Relaxed structures: BaRuO3

Biaxial strain was applied to BaRuO3 in the (10-10) plane. Positive strain is tensile. Indices refer to the conventional cell of the ordered crystal (P63mc). The atoms and the rest of the lattice relaxed, so that the only stress is the imposed one.

BaRuO3 (P63mc), relaxed in r2SCAN (VASP):
{"group": "P6_3mc", "cell": {"a": 5.753, "c": 5.075}, "sites": [["Ba", "2b", "1/3", "2/3", 0.9782], ["O", "6c", 0.1552, 0.3103, 0.4143], ["Ru", "2a", 0, 0, 0.1665]]}

BaRuO3 (P63mc), relaxed in PBEsol (VASP):
{"group": "P6_3mc", "cell": {"a": 5.688, "c": 5.081}, "sites": [["Ba", "2b", "1/3", "2/3", 0.9922], ["O", "6c", 0.1556, 0.3113, 0.4107], ["Ru", "2a", 0, 0, 0.1633]]}

BaRuO3 (P63mc), -3% biaxial strain in the (10-10) plane, relaxed in r2SCAN (VASP):
{"group": "Cmc2_1", "cell": {"a": 5.58, "b": 10.154, "c": 4.923}, "sites": [["Ba", "4a", 0, 0.332, 0.0719], ["O", "4a", 0, 0.1558, 0.5726], ["O", "8b", 0.2383, 0.0797, 0.0726], ["Ru", "4a", 0, 0, 0.8226]]}

BaRuO3 (P63mc), -1.5% biaxial strain in the (10-10) plane, relaxed in r2SCAN (VASP):
{"group": "Cmc2_1", "cell": {"a": 5.667, "b": 10.047, "c": 4.999}, "sites": [["Ba", "4a", 0, 0.3327, 0.0435], ["O", "4a", 0, 0.1556, 0.5801], ["O", "8b", 0.2358, 0.0786, 0.08], ["Ru", "4a", 0, 0.0001, 0.8287]]}

BaRuO3 (P63mc), -1.5% biaxial strain in the (10-10) plane, relaxed in PBEsol (VASP):
{"group": "Cmc2_1", "cell": {"a": 5.602, "b": 9.931, "c": 5.005}, "sites": [["Ba", "4a", 0, 0.3328, 0.0236], ["O", "4a", 0, 0.1559, 0.5853], ["O", "8b", 0.2367, 0.0787, 0.0851], ["Ru", "4a", 0, 0.0001, 0.8332]]}

BaRuO3 (P63mc), +1.5% biaxial strain in the (10-10) plane, relaxed in r2SCAN (VASP):
{"group": "Cmc2_1", "cell": {"a": 5.839, "b": 9.888, "c": 5.151}, "sites": [["Ba", "4a", 0, 0.166, 0.9933], ["O", "4a", 0, 0.3451, 0.4105], ["O", "8b", 0.2294, 0.423, 0.9103], ["Ru", "4a", 0, 0.4998, 0.6632]]}

BaRuO3 (P63mc), +1.5% biaxial strain in the (10-10) plane, relaxed in PBEsol (VASP):
{"group": "Cmc2_1", "cell": {"a": 5.773, "b": 9.775, "c": 5.157}, "sites": [["Ba", "4a", 0, 0.1659, 0.0047], ["O", "4a", 0, 0.3446, 0.4076], ["O", "8b", 0.2299, 0.4227, 0.9075], ["Ru", "4a", 0, 0.4998, 0.6604]]}

BaRuO3 (P63mc), +3% biaxial strain in the (10-10) plane, relaxed in r2SCAN (VASP):
{"group": "Cmc2_1", "cell": {"a": 5.925, "b": 9.814, "c": 5.227}, "sites": [["Ba", "4a", 0, 0.3347, 0.9945], ["O", "4a", 0, 0.1547, 0.5927], ["O", "8b", 0.2257, 0.0768, 0.0928], ["Ru", "4a", 0, 0.0004, 0.3395]]}

BaRuO3 (P63mc), +3% biaxial strain in the (10-10) plane, relaxed in PBEsol (VASP):
{"group": "Cmc2_1", "cell": {"a": 5.858, "b": 9.701, "c": 5.233}, "sites": [["Ba", "4a", 0, 0.1652, 0.0157], ["O", "4a", 0, 0.3448, 0.4047], ["O", "8b", 0.2261, 0.423, 0.9046], ["Ru", "4a", 0, 0.4995, 0.658]]}

BaRuO3 (P63mc), +3% biaxial strain in the (10-10) plane, other dimensions held, relaxed in r2SCAN (VASP):
{"group": "Cmc2_1", "cell": {"a": 5.925, "b": 9.964, "c": 5.227}, "sites": [["Ba", "4a", 0, 0.3341, 0.9888], ["O", "4a", 0, 0.1529, 0.5941], ["O", "8b", 0.2252, 0.0761, 0.0943], ["Ru", "4a", 0, 0.0003, 0.3409]]}

BaRuO3 (P63mc), +3% biaxial strain in the (10-10) plane, other dimensions held, relaxed in PBEsol (VASP):
{"group": "Cmc2_1", "cell": {"a": 5.858, "b": 9.851, "c": 5.233}, "sites": [["Ba", "4a", 0, 0.1659, 0.0204], ["O", "4a", 0, 0.3466, 0.4035], ["O", "8b", 0.2257, 0.4236, 0.9035], ["Ru", "4a", 0, 0.4997, 0.6567]]}
